Relaxed structures: NbNi2

In NbNi2, a fraction x of the Nb atoms was replaced by V. Every composition used one cell of 12 atoms with 4 of these sites, and the atoms and the lattice relaxed.

NbNi2 (Fmmm), relaxed in r2SCAN (our DFT code):
{"group": "Fmmm", "cell": {"a": 4.467, "b": 4.468, "c": 7.812}, "sites": [["Nb", "4a", 0, 0, 0], ["Ni", "8i", 0, 0, 0.3329]]}

NbNi2 (started in Fmmm), relaxed in PBEsol (our DFT code) (doubtful: it relaxed to a cell whose proportions differ from the given one's by over 8%):
{"group": "I4/mmm", "cell": {"a": 3.143, "c": 7.782}, "sites": [["Nb", "2a", 0, 0, 0], ["Ni", "4e", 0, 0, 0.3327]]}

NbNi2 (started in Fmmm), relaxed in SG4 (VASP):
{"group": "I4/mmm", "cell": {"a": 3.141, "c": 7.794}, "sites": [["Nb", "2a", 0, 0, 0], ["Ni", "4e", 0, 0, 0.3327]]}

NbNi2 (Fmmm), relaxed in HSE06 (our DFT code):
{"group": "Fmmm", "cell": {"a": 4.461, "b": 4.462, "c": 7.763}, "sites": [["Nb", "4a", 0, 0, 0], ["Ni", "8i", 0, 0, 0.334]]}

Nb3VNi8 (Immm), relaxed in PBEsol (our DFT code) (doubtful: it relaxed to a cell whose proportions differ from the given one's by over 8%):
{"group": "Immm", "cell": {"a": 4.388, "b": 7.73, "c": 8.785}, "sites": [["Nb", "2c", 0, 0, 0.5], ["Nb", "4j", 0, 0.5, 0.2528], ["Ni", "4g", 0, 0.3298, 0], ["Ni", "4h", 0, 0.3337, 0.5], ["Ni", "8l", 0, 0.1651, 0.2419], ["V", "2a", 0, 0, 0]]}

NbVNi4 (Cmmm), relaxed in r2SCAN (our DFT code):
{"group": "Cmmm", "cell": {"a": 4.355, "b": 7.716, "c": 4.343}, "sites": [["Nb", "2a", 0, 0, 0], ["Ni", "4i", 0, 0.3368, 0], ["Ni", "4j", 0, 0.1692, 0.5], ["V", "2c", 0, 0.5, 0.5]]}

NbVNi4 (Cmmm), relaxed in PBEsol (our DFT code) (doubtful: it relaxed to a cell whose proportions differ from the given one's by over 8%):
{"group": "Cmmm", "cell": {"a": 4.338, "b": 7.685, "c": 4.325}, "sites": [["Nb", "2a", 0, 0, 0], ["Ni", "4i", 0, 0.3366, 0], ["Ni", "4j", 0, 0.1693, 0.5], ["V", "2c", 0, 0.5, 0.5]]}

NbVNi4 (Cmmm), relaxed in SG4 (VASP):
{"group": "Cmmm", "cell": {"a": 4.338, "b": 7.7, "c": 4.326}, "sites": [["Nb", "2a", 0, 0, 0], ["Ni", "4i", 0, 0.3364, 0], ["Ni", "4j", 0, 0.1693, 0.5], ["V", "2c", 0, 0.5, 0.5]]}

NbVNi4 (Cmmm), relaxed in HSE06 (our DFT code):
{"group": "Cmmm", "cell": {"a": 4.35, "b": 7.663, "c": 4.338}, "sites": [["Nb", "2a", 0, 0, 0], ["Ni", "4i", 0, 0.3373, 0], ["Ni", "4j", 0, 0.1682, 0.5], ["V", "2c", 0, 0.5, 0.5]]}

VNi2 (I4/mmm), relaxed in SG4 (VASP):
{"group": "I4/mmm", "cell": {"a": 2.976, "c": 7.598}, "sites": [["Ni", "4e", 0, 0, 0.336], ["V", "2a", 0, 0, 0]]}
